Relaxed structures: Ba3Sc2O7

One point defect at a time was put into Ba3Sc2O7: O vacancy (site 3 of 3); Ba vacancy (12-fold site); Ba interstitial. The perfect cell has 24 atoms. Its lattice was held, and the atoms relaxed.

A neutral O vacancy (site 3 of 3) in Ba3Sc2O7 (I4/mmm), 24-atom cell, relaxed in r2SCAN:
23
Lattice="-4.1718 4.1718 0 -4.1718 -4.1718 0 2.0859 2.0859 10.8346" pbc="T T T"
O -5.982 2.069 0.075
O -2.362 2.103 0.075
O -4.172 -2.086 2.149
Sc -2.237 -2.083 2.081
O -6.258 0 2.075
O -2.086 0 2.076
Sc -1.935 2.083 2.081
Ba -4.169 0.025 4.066
O -5.892 2.076 4.083
O -2.451 2.096 4.083
Ba -4.174 4.147 4.066
O -4.115 -0.104 6.624
O -0.057 0.104 6.624
Ba -2.077 -2.066 6.874
Ba -2.095 2.066 6.874
O -2.086 4.172 8.631
O -4.172 2.086 8.735
Sc -4.187 -0.004 8.75
O 0 2.086 8.829
Sc -4.156 4.176 8.75
O -2.086 0 8.887
Ba -2.082 -2.069 10.717
Ba -2.09 2.069 10.717

A neutral O vacancy (site 3 of 3) in Ba3Sc2O7 (I4/mmm), 24-atom cell, relaxed in PBEsol:
23
Lattice="-4.1409 4.1409 0 -4.1409 -4.1409 0 2.0705 2.0705 10.714" pbc="T T T"
O -5.903 2.049 0.073
O -2.378 2.092 0.073
O -4.141 -2.07 2.128
Sc -2.211 -2.068 2.064
O -6.211 0 2.057
O -2.07 0 2.055
Sc -1.93 2.068 2.064
Ba -4.137 0.032 4.017
Ba -4.145 4.109 4.017
O -5.824 2.06 4.052
O -2.458 2.081 4.052
O -4.067 -0.126 6.539
O -0.074 0.126 6.539
Ba -2.067 -2.046 6.798
Ba -2.074 2.046 6.798
O -2.07 4.141 8.508
O -4.141 2.07 8.626
Sc -4.156 -0.003 8.651
O 0 2.07 8.74
Sc -4.126 4.144 8.651
O -2.07 0 8.803
Ba -2.067 -2.059 10.598
Ba -2.074 2.059 10.598

A neutral Ba vacancy (12-fold site) in Ba3Sc2O7 (I4/mmm), 24-atom cell, relaxed in r2SCAN:
{"group": "Cmmm", "cell": {"a": 5.9, "b": 21.669, "c": 5.9}, "sites": [["Ba", "2c", 0, 0.5, 0.5], ["Ba", "4i", 0, 0.1803, 0], ["Ba", "4j", 0, 0.3145, 0.5], ["O", "2b", 0, 0.5, 0], ["O", "2d", 0, 0, 0.5], ["O", "4i", 0, 0.3054, 0], ["O", "4j", 0, 0.1941, 0.5], ["O", "16r", 0.2426, 0.3995, 0.2574], ["Sc", "4i", 0, 0.4061, 0], ["Sc", "4j", 0, 0.0935, 0.5]]}

A neutral Ba vacancy (12-fold site) in Ba3Sc2O7 (I4/mmm), 24-atom cell, relaxed in PBEsol:
{"group": "Cmmm", "cell": {"a": 5.856, "b": 21.428, "c": 5.856}, "sites": [["Ba", "2c", 0, 0.5, 0.5], ["Ba", "4i", 0, 0.1805, 0], ["Ba", "4j", 0, 0.3147, 0.5], ["O", "2b", 0, 0.5, 0], ["O", "2d", 0, 0, 0.5], ["O", "4i", 0, 0.3045, 0], ["O", "4j", 0, 0.195, 0.5], ["O", "16r", 0.2422, 0.3985, 0.2578], ["Sc", "4i", 0, 0.4057, 0], ["Sc", "4j", 0, 0.0939, 0.5]]}

A neutral Ba interstitial in Ba3Sc2O7 (I4/mmm), 24-atom cell, relaxed in r2SCAN:
{"group": "C222", "cell": {"a": 5.9, "b": 21.669, "c": 5.9}, "sites": [["Ba", "2c", 0, 0.5, 0.5], ["Ba", "4k", 0.25, 0.25, 0.7597], ["Ba", "8l", 0.2069, 0.0785, 0.7965], ["O", "4g", 0, 0.1635, 0], ["O", "4g", 0, 0.3404, 0], ["O", "4h", 0, 0.1525, 0.5], ["O", "4h", 0, 0.3608, 0.5], ["O", "4k", 0.25, 0.25, 0.2953], ["O", "8l", 0.2352, 0.0548, 0.2332], ["Sc", "8l", 0.2377, 0.3434, 0.2639]]}

A neutral Ba interstitial in Ba3Sc2O7 (I4/mmm), 24-atom cell, relaxed in PBEsol:
{"group": "C222", "cell": {"a": 5.856, "b": 21.428, "c": 5.856}, "sites": [["Ba", "2c", 0, 0.5, 0.5], ["Ba", "4k", 0.25, 0.25, 0.7603], ["Ba", "8l", 0.2067, 0.0781, 0.7968], ["O", "4g", 0, 0.1638, 0], ["O", "4g", 0, 0.3401, 0], ["O", "4h", 0, 0.1517, 0.5], ["O", "4h", 0, 0.3633, 0.5], ["O", "4k", 0.25, 0.25, 0.3009], ["O", "8l", 0.2338, 0.0539, 0.2312], ["Sc", "8l", 0.2375, 0.3439, 0.2643]]}
